LaAlIn2O6 (R-3)

LaAlIn2O6 was modelled from LaAlB2O6 (R-3) by replacing B by In.

How was it computed?
Structure relaxed by r2SCAN in our DFT code. Also run on that structure: the hybrid HSE06 (our DFT code). Relaxed separately: PBEsol (our DFT code) and the machine-learned potential SevenNet-0.

Computing times, on virtual CPUs of a shared AMD EPYC server
Method | k-points | One run
r2SCAN (our DFT code) | 6×6×6 | 39 s on 1 CPU
PBEsol (our DFT code) | 6×6×6 | 26 s on 1 CPU
r2SCAN+D3(BJ)-ATM (our DFT code) | 6×6×6 | 31 s on 1 CPU
TM (VASP) | 6×6×6 | not given
HSE06 (our DFT code) | 4×4×4 | 61 s on 1 CPU
HSE12 (our DFT code) | 4×4×4 | 57 s on 1 CPU
HSE06+BSE (VASP) | 5×5×5 | not given
SevenNet-0 | n/a | under 1 s on 1 CPU
One run is the wall time to compute the 10-atom cell from scratch, at fixed geometry with those k-points, plus any analysis of its bands, orbitals and charges, which differs between methods. The time of a method with +BSE in its name includes its semilocal bands and screening, but not the run whose gap it borrows.

Where are the atoms?
The crystal is trigonal (R-3). Its primitive cell in POSCAR format:
LaAlIn2O6
1.0
5.3359 0 0
-2.6679 -4.621 0
0 3.0807 -5.6445
In O Al La
2 6 1 1
Direct
0.1918 0.3835 0.5753
0.8082 0.6165 0.4247
0.2422 0.8414 0.6913
0.7578 0.1586 0.3087
0.8499 0.0922 0.6913
0.1501 0.9078 0.3087
0.5991 0.4491 0.6913
0.4009 0.5509 0.3087
0.5 0 0.5
0 0 0

La has 6 O at 2.45 Å; Al has 6 O at 1.95 Å; In has 6 O at 2.10 to 2.29 Å.

What is known of its stability?
At 0 K, r2SCAN finds no imaginary vibration at the zone centre.

What does the calculation predict?
Property | Method and value
Band gap (eV) | r2SCAN gives 3.14, HSE06 gives 4.11, PBEsol gives 2.58
Formation energy (eV/atom) | r2SCAN gives −2.566, PBEsol gives −2.369, SevenNet-0 gives −2.354
Volume per atom (Å³) | r2SCAN gives 13.92, PBEsol gives 13.80, SevenNet-0 gives 14.24
Mean static permittivity | r2SCAN gives 13.6, PBEsol gives 14.2
Bulk modulus (GPa) | PBEsol gives 132, SevenNet-0 gives 123
Harmonic-mean electron mass (m_e) | r2SCAN gives 0.396, PBEsol gives 0.376

In r2SCAN the gap is indirect; the valence edge is mainly O p. Excitons were added by the Bethe-Salpeter equation (HSE06+BSE, in VASP), on PBEsol bands moved rigidly to the gap of HSE06. The equation's k-mesh and limited bands can put its refractive index 5% off, or 10% near the absorption edge. HSE06's gap is often 1 to 3 eV too narrow in a wide-gap crystal, and about 1 eV in a thin film, which puts the excitons too low by as much, and an index up to 15% too high. In HSE06+BSE, the mean refractive index at 589 nm is 2.05.